PrNbNi11 (Imm2)

The starting structure is that of HoTiCo11 (Imm2), with Ho replaced by Pr, Co replaced by Ni, and Ti replaced by Nb.

Method
VASP relaxed the atoms and the lattice in PBE, with PBE PAW potentials (Ni_pv, Nb_pv, Pr_3), a 520 eV cutoff, Gaussian smearing of 0.1 eV and 6×6×6 k-points along the computed cell's own vectors. The spins are collinear and spin–orbit coupling is left out, so no moment has an orbital part. An atom's moment is the part within a sphere round it, so the atoms' moments needn't add up to the cell's.

Computing times, on virtual CPUs of a shared Intel Xeon server
Method | k-points | Work | Runs | Total CPU time
PBE (VASP) | 6×6×6 | 1 cell of 13 atoms, relaxed | 5 | 7.3 h
A total includes any relaxation, mostly from another method's geometry, and further runs for band edges, spin states, other properties or references, whose cells and meshes can differ.

The 4f electrons of Pr are frozen in the core, as in Pr³⁺, so no computed moment includes theirs. By Hund's rules the free ion has 3.2 μB, from spin and orbit together, and a crystal's field can lower that. The PBE formation energy is against the pure elements, each relaxed by the same method, and has no fitted corrections. In a test on known compounds, such values lay typically 0.05 eV per atom from measured enthalpies, and over 0.18 in one case of ten. It doesn't show whether the crystal is stable against other compounds.

Structure
The crystal is orthorhombic (Imm2). Its 13-atom cell in JSON:
{"lattice_angstrom": [[-2.354, 4.1785, 4.221], [2.354, -4.1785, 4.221], [2.354, 4.1785, -4.221]], "species": ["Ni", "Ni", "Ni", "Ni", "Ni", "Ni", "Ni", "Ni", "Ni", "Ni", "Ni", "Nb", "Pr"], "fractional": [[0.2359, 0.7359, 0.5], [0.7683, 0.2683, 0.5], [0.7831, 0.4996, 0.2835], [0.2161, 0.4996, 0.7165], [0.5044, 0.5045, 0.5023], [0.5044, 0.0021, 0.9999], [0.0022, 0.5045, 0.0001], [0.0022, 0.0021, 0.4977], [0.3485, 0.3485, 0.0], [0.3547, 0.0008, 0.3539], [0.6469, 0.0008, 0.6461], [0.6233, 0.6233, 0.0], [0.0097, 0.0097, 0.0]]}

Spin moments in μB, without the 4f electrons of Pr, in the same order of atoms:
PBE: 0.00 0.00 0.00 0.00 0.00 0.00 0.00 0.00 0.00 0.00 0.00 0.00 0.00

Results
Net spin moment of the 13-atom cell, without the 4f electrons of Pr: PBE gives 0.00 μB
Formation energy: PBE gives −0.169 eV/atom
Volume: PBE gives 12.77 Å³ per atom

In PBE the state given has no atom with a moment of 0.1 μB or more, and no gap or one of under 0.1 eV. Its spins started with sizes of 1.5 μB on Ni. The crystal was first relaxed from a start with parallel spins, and two other patterns of signs were then tried at that geometry. Both ended with much the same moments as the first. An order that wasn't tried may lie lower. The relaxation kept the symmetry of the atoms and their starting spins. Any distortions of under 0.02 Å were then averaged out.